Relaxed structures: Pd7Au3Zn2

In Pd7Au3Zn2, one Zn atom in 6 was replaced by Ga or Ag. All runs used one cell of 36 atoms, in which the atoms and the lattice relaxed.

Pd7Au3Zn2 (Fmmm), relaxed in r2SCAN:
{"group": "Fmmm", "cell": {"a": 5.669, "b": 7.607, "c": 17.042}, "sites": [["Au", "4a", 0, 0, 0], ["Au", "8i", 0, 0, 0.3327], ["Pd", "4b", 0, 0, 0.5], ["Pd", "8f", 0.25, 0.25, 0.25], ["Pd", "16j", 0.25, 0.25, 0.0855], ["Zn", "8i", 0, 0, 0.1667]]}

Pd7Au3Zn2 (Fmmm), relaxed in PBEsol:
{"group": "Fmmm", "cell": {"a": 5.605, "b": 7.6, "c": 16.839}, "sites": [["Au", "4a", 0, 0, 0], ["Au", "8i", 0, 0, 0.3329], ["Pd", "4b", 0, 0, 0.5], ["Pd", "8f", 0.25, 0.25, 0.25], ["Pd", "16j", 0.25, 0.25, 0.085], ["Zn", "8i", 0, 0, 0.1667]]}

Pd7Au3Zn2 (Fmmm), relaxed in r2SCAN+D3(BJ)+SOC:
{"group": "Fmmm", "cell": {"a": 5.621, "b": 7.581, "c": 16.88}, "sites": [["Au", "4a", 0, 0, 0], ["Au", "8i", 0, 0, 0.3326], ["Pd", "4b", 0, 0, 0.5], ["Pd", "8f", 0.25, 0.25, 0.25], ["Pd", "16j", 0.25, 0.25, 0.0854], ["Zn", "8i", 0, 0, 0.1666]]}

Pd7Au3Zn2 (Fmmm), relaxed in HSE06:
{"group": "Fmmm", "cell": {"a": 5.801, "b": 7.3, "c": 17.525}, "sites": [["Au", "4b", 0, 0, 0.5], ["Au", "8i", 0, 0, 0.1666], ["Pd", "4a", 0, 0, 0], ["Pd", "8f", 0.25, 0.25, 0.25], ["Pd", "16j", 0.25, 0.25, 0.086], ["Zn", "8i", 0, 0, 0.3332]]}

Ga substituting for Zn in Pd7Au3Zn2 (Fmmm), 1 in 6, relaxed in r2SCAN:
{"group": "Fmm2", "cell": {"a": 7.47, "b": 17.114, "c": 17.282}, "sites": [["Au", "4a", 0, 0, 0.1634], ["Au", "4a", 0, 0, 0.5016], ["Au", "4a", 0, 0, 0.8342], ["Au", "8c", 0, 0.1656, 0.9987], ["Au", "8c", 0, 0.1659, 0.6679], ["Au", "8c", 0, 0.1693, 0.3337], ["Ga", "4a", 0, 0, 0.3331], ["Pd", "4a", 0, 0, 0.6676], ["Pd", "8b", 0.25, 0.25, 0.081], ["Pd", "8b", 0.25, 0.25, 0.252], ["Pd", "8b", 0.25, 0.25, 0.4173], ["Pd", "8c", 0, 0.1672, 0.1659], ["Pd", "16e", 0.2454, 0.0825, 0.2529], ["Pd", "16e", 0.2456, 0.083, 0.4162], ["Pd", "16e", 0.249, 0.0838, 0.5809], ["Zn", "4a", 0, 0, 0.9991], ["Zn", "8c", 0, 0.1657, 0.8335], ["Zn", "8c", 0, 0.1676, 0.5006]]}

Ga substituting for Zn in Pd7Au3Zn2 (Fmmm), 1 in 6, relaxed in PBEsol:
{"group": "Fmm2", "cell": {"a": 7.503, "b": 16.888, "c": 17.013}, "sites": [["Au", "4a", 0, 0, 0.166], ["Au", "4a", 0, 0, 0.4985], ["Au", "4a", 0, 0, 0.836], ["Au", "8c", 0, 0.1658, 0.0009], ["Au", "8c", 0, 0.1661, 0.3324], ["Au", "8c", 0, 0.1689, 0.6665], ["Ga", "4a", 0, 0, 0.6668], ["Pd", "4a", 0, 0, 0.3325], ["Pd", "8b", 0.25, 0.25, 0.0829], ["Pd", "8b", 0.25, 0.25, 0.2485], ["Pd", "8b", 0.25, 0.25, 0.4185], ["Pd", "8c", 0, 0.1671, 0.834], ["Pd", "16e", 0.2464, 0.0831, 0.5837], ["Pd", "16e", 0.2465, 0.0828, 0.7478], ["Pd", "16e", 0.2493, 0.0837, 0.4185], ["Zn", "4a", 0, 0, 0.001], ["Zn", "8c", 0, 0.1658, 0.1664], ["Zn", "8c", 0, 0.1674, 0.4996]]}

Ga substituting for Zn in Pd7Au3Zn2 (Fmmm), 1 in 6, relaxed in HSE06:
{"group": "Fmm2", "cell": {"a": 7.228, "b": 17.429, "c": 17.685}, "sites": [["Au", "4a", 0, 0, 0.1635], ["Au", "4a", 0, 0, 0.5024], ["Au", "4a", 0, 0, 0.8338], ["Au", "8c", 0, 0.1654, 0.9989], ["Au", "8c", 0, 0.1656, 0.6681], ["Au", "8c", 0, 0.1695, 0.3332], ["Ga", "4a", 0, 0, 0.333], ["Pd", "4a", 0, 0, 0.6678], ["Pd", "8b", 0.25, 0.25, 0.0805], ["Pd", "8b", 0.25, 0.25, 0.2522], ["Pd", "8b", 0.25, 0.25, 0.4173], ["Pd", "8c", 0, 0.1672, 0.1658], ["Pd", "16e", 0.2436, 0.0827, 0.416], ["Pd", "16e", 0.2437, 0.0822, 0.2536], ["Pd", "16e", 0.2492, 0.0839, 0.5805], ["Zn", "4a", 0, 0, 0.999], ["Zn", "8c", 0, 0.1656, 0.8334], ["Zn", "8c", 0, 0.1676, 0.5006]]}

Ag substituting for Zn in Pd7Au3Zn2 (Fmmm), 1 in 6, relaxed in r2SCAN:
{"group": "Fmm2", "cell": {"a": 7.695, "b": 16.995, "c": 16.965}, "sites": [["Ag", "4a", 0, 0, 0.9999], ["Au", "4a", 0, 0, 0.1669], ["Au", "4a", 0, 0, 0.4998], ["Au", "4a", 0, 0, 0.8337], ["Au", "8c", 0, 0.1671, 0.999], ["Au", "8c", 0, 0.1678, 0.6682], ["Au", "8c", 0, 0.168, 0.3327], ["Pd", "4a", 0, 0, 0.6673], ["Pd", "8b", 0.25, 0.25, 0.0814], ["Pd", "8b", 0.25, 0.25, 0.252], ["Pd", "8b", 0.25, 0.25, 0.4166], ["Pd", "8c", 0, 0.1661, 0.166], ["Pd", "16e", 0.2438, 0.0845, 0.4156], ["Pd", "16e", 0.244, 0.0852, 0.5824], ["Pd", "16e", 0.25, 0.0834, 0.252], ["Zn", "4a", 0, 0, 0.3325], ["Zn", "8c", 0, 0.1658, 0.834], ["Zn", "8c", 0, 0.1675, 0.5002]]}

Ag substituting for Zn in Pd7Au3Zn2 (Fmmm), 1 in 6, relaxed in PBEsol:
{"group": "Fmm2", "cell": {"a": 7.676, "b": 16.794, "c": 16.774}, "sites": [["Ag", "4a", 0, 0, 0.9998], ["Au", "4a", 0, 0, 0.167], ["Au", "4a", 0, 0, 0.4999], ["Au", "4a", 0, 0, 0.8335], ["Au", "8c", 0, 0.1672, 0.9992], ["Au", "8c", 0, 0.1676, 0.6679], ["Au", "8c", 0, 0.1678, 0.3328], ["Pd", "4a", 0, 0, 0.6672], ["Pd", "8b", 0.25, 0.25, 0.0819], ["Pd", "8b", 0.25, 0.25, 0.2516], ["Pd", "8b", 0.25, 0.25, 0.4165], ["Pd", "8c", 0, 0.1662, 0.1661], ["Pd", "16e", 0.2447, 0.0844, 0.4157], ["Pd", "16e", 0.2451, 0.0848, 0.5827], ["Pd", "16e", 0.25, 0.0834, 0.2515], ["Zn", "4a", 0, 0, 0.3327], ["Zn", "8c", 0, 0.1659, 0.834], ["Zn", "8c", 0, 0.1673, 0.5001]]}

Ag substituting for Zn in Pd7Au3Zn2 (Fmmm), 1 in 6, relaxed in r2SCAN+D3(BJ)+SOC:
{"group": "Fmm2", "cell": {"a": 7.661, "b": 16.845, "c": 16.822}, "sites": [["Ag", "4a", 0, 0, 0], ["Au", "4a", 0, 0, 0.1664], ["Au", "4a", 0, 0, 0.5005], ["Au", "4a", 0, 0, 0.8331], ["Au", "8c", 0, 0.1673, 0.001], ["Au", "8c", 0, 0.1677, 0.3319], ["Au", "8c", 0, 0.1679, 0.6671], ["Pd", "4a", 0, 0, 0.3327], ["Pd", "8b", 0.25, 0.25, 0.0834], ["Pd", "8b", 0.25, 0.25, 0.2481], ["Pd", "8b", 0.25, 0.25, 0.4184], ["Pd", "8c", 0, 0.1661, 0.834], ["Pd", "16e", 0.2444, 0.085, 0.4176], ["Pd", "16e", 0.2444, 0.0845, 0.5844], ["Pd", "16e", 0.2498, 0.0834, 0.7481], ["Zn", "4a", 0, 0, 0.6673], ["Zn", "8c", 0, 0.1658, 0.1662], ["Zn", "8c", 0, 0.1674, 0.4997]]}

Ag substituting for Zn in Pd7Au3Zn2 (Fmmm), 1 in 6, relaxed in HSE06:
{"group": "Fmm2", "cell": {"a": 7.382, "b": 17.429, "c": 17.405}, "sites": [["Ag", "4a", 0, 0, 0.9995], ["Au", "4a", 0, 0, 0.1652], ["Au", "4a", 0, 0, 0.5007], ["Au", "4a", 0, 0, 0.8341], ["Au", "8c", 0, 0.1658, 0.9999], ["Au", "8c", 0, 0.1682, 0.6685], ["Au", "8c", 0, 0.1683, 0.3317], ["Pd", "4a", 0, 0, 0.6678], ["Pd", "8b", 0.25, 0.25, 0.0809], ["Pd", "8b", 0.25, 0.25, 0.2525], ["Pd", "8b", 0.25, 0.25, 0.4167], ["Pd", "8c", 0, 0.1662, 0.166], ["Pd", "16e", 0.2417, 0.0849, 0.4153], ["Pd", "16e", 0.2421, 0.0857, 0.5823], ["Pd", "16e", 0.2497, 0.0832, 0.2523], ["Zn", "4a", 0, 0, 0.3321], ["Zn", "8c", 0, 0.1657, 0.8342], ["Zn", "8c", 0, 0.1682, 0.5001]]}
